V2CO (I41/amd)

V2CO was built from Ti2CO (I41/amd) by replacing Ti by V.

The geometry is from r2SCAN (our DFT code, 500 eV cutoff) under symmetry constraints. Values from the hybrid HSE06 (our DFT code), PBEsol (our DFT code) and the hybrid HISS (our DFT code) follow a separate relaxation.

Computing times, on virtual CPUs of a shared AMD EPYC server
Method | k-points | One run
r2SCAN (our DFT code) | 11×11×11 | 43 s on 1 CPU
r2SCAN (VASP) | 11×11×11 | not given
PBEsol (our DFT code) | 11×11×11 | 28 s on 1 CPU
r2SCAN (our DFT code, second run) | 11×11×11 | 22 s on 1 CPU
HSE06 (our DFT code) | 9×9×9 | 41 s on 6 CPUs
HISS (our DFT code) | 9×9×9 | 49 s on 6 CPUs
PBEsol+DMFT (w2dynamics) | 12×12×12 | not given
One run is the wall time to compute the 8-atom cell from scratch, at fixed geometry with those k-points, plus any analysis of its bands, orbitals and charges, which differs between methods. DMFT's k-points and times are for primitive cells, which can have fewer atoms, and one run covers its bands and all the iterations of its loop.

The formation energy's elemental references include diamond-cubic C. HSE06 tends to make a metal's bands too wide and its moments too large, so a GGA is often nearer to measurement. HISS tends to make a metal's bands too wide and its moments too large, so a GGA is often nearer to measurement. HISS is a doubly range-separated hybrid on PBE, with exact exchange only at middle range. The density of states is a broadened average over interpolated bands, and can be 20% or more from the value at the Fermi level itself.

Formation energy (eV/atom): r2SCAN gives −1.253, HSE06 gives −1.128, PBEsol gives −1.178
Volume per atom (Å³): r2SCAN gives 9.14, HSE06 gives 9.04, PBEsol gives 8.95, HISS gives 8.99
Density of states at E_F (states/eV per atom): r2SCAN gives 0.84, HSE06 gives 0.54, PBEsol gives 0.82, HISS gives 0.40
Highest phonon at Γ (cm⁻¹): PBEsol gives 725, HISS gives 700

It has no band gap in r2SCAN, and the states at the Fermi level are mainly V d. It has none in HSE06 or HISS either. The machine-learned potential SevenNet-0 has no result, as it relaxes the crystal to another structure. Dynamical mean-field theory (PBEsol+DMFT in w2dynamics; U = 5.8 eV and J = 0.64 eV on V d; a static U of 8 eV on O p) describes the paramagnet at 600 K. Such results depend on U and J, and some true Mott insulators stay metals. The paramagnet is a Fermi liquid. It has a mass enhancement of 1.7 and no large unscreened d moment.

At 0 K, PBEsol finds it unstable against strain.

{"space_group": "I41/amd (No. 141, origin choice 1)", "abc_angstrom": [4.119, 4.119, 8.623], "angles": [90, 90, 90], "sites": [["C", "4b", 0, 0, 0.5], ["O", "4a", 0, 0, 0], ["V", "8e", 0, 0, 0.2739]]}